Orthorhombic Au2FI from first principles

Au2FI was modelled from Au2ClI (Amm2; itself made from CuI by substitution) by replacing Cl by F.

Method
Our DFT code relaxed the cell in PBE+D3(BJ), with our DFT code's soft PAW datasets, plane waves to 420 eV, Gaussian smearing of 0.1 eV.

Computing times, on virtual CPUs of a shared Intel Xeon (Granite Rapids) server
Method | k-points | One run
PBE+D3(BJ) (our DFT code) | 11×8×8 | 1.7 min on 1 CPU
r2SCAN+rVV10 (VASP) | 11×8×8 | not given
HSE06+SOC (our DFT code) | 6×4×4 | 2.6 min on 6 CPUs
One run is the wall time to compute the 4-atom cell from scratch, at fixed geometry with those k-points, plus any analysis of its bands, orbitals and charges, which differs between methods.

The density of states is a broadened average over interpolated bands, and can be 20% or more from the value at the Fermi level itself. The formation energy's elemental references include the I2 molecule. The Fermi velocity is from interpolated bands, which at times puts it 10 to 20% too low.

Structure
The crystal is orthorhombic (Amm2). Its primitive cell in fractional coordinates:
a, b, c = 3.644, 4.918, 4.918 Å; α, β, γ = 74.73°, 90°, 90°
F 0 0.8215 0.8215
I 0.5 0.141 0.141
Au 0 0.3971 0.3971
Au 0.5 0.6403 0.6403

Properties
Property | PBE+D3(BJ)
Formation energy (eV/atom) | −0.333
Volume per atom (Å³) | 21.26
Bulk modulus (GPa) | 40
Density of states at E_F (states/eV per atom) | 0.52
Shear modulus (GPa) | 8
Debye temperature from elasticity (K) | 103
Highest phonon at Γ (cm⁻¹) | 258
Mean Fermi velocity (10⁵ m/s) | 3.0

It has no band gap in PBE+D3(BJ), and the states at the Fermi level are mainly I p and Au d. Local-orbital vdW-DF-cx in the program SIESTA has no result, as it relaxes the parent to another structure.

Stability
At 0 K, PBE+D3(BJ) finds no imaginary vibration at the zone centre.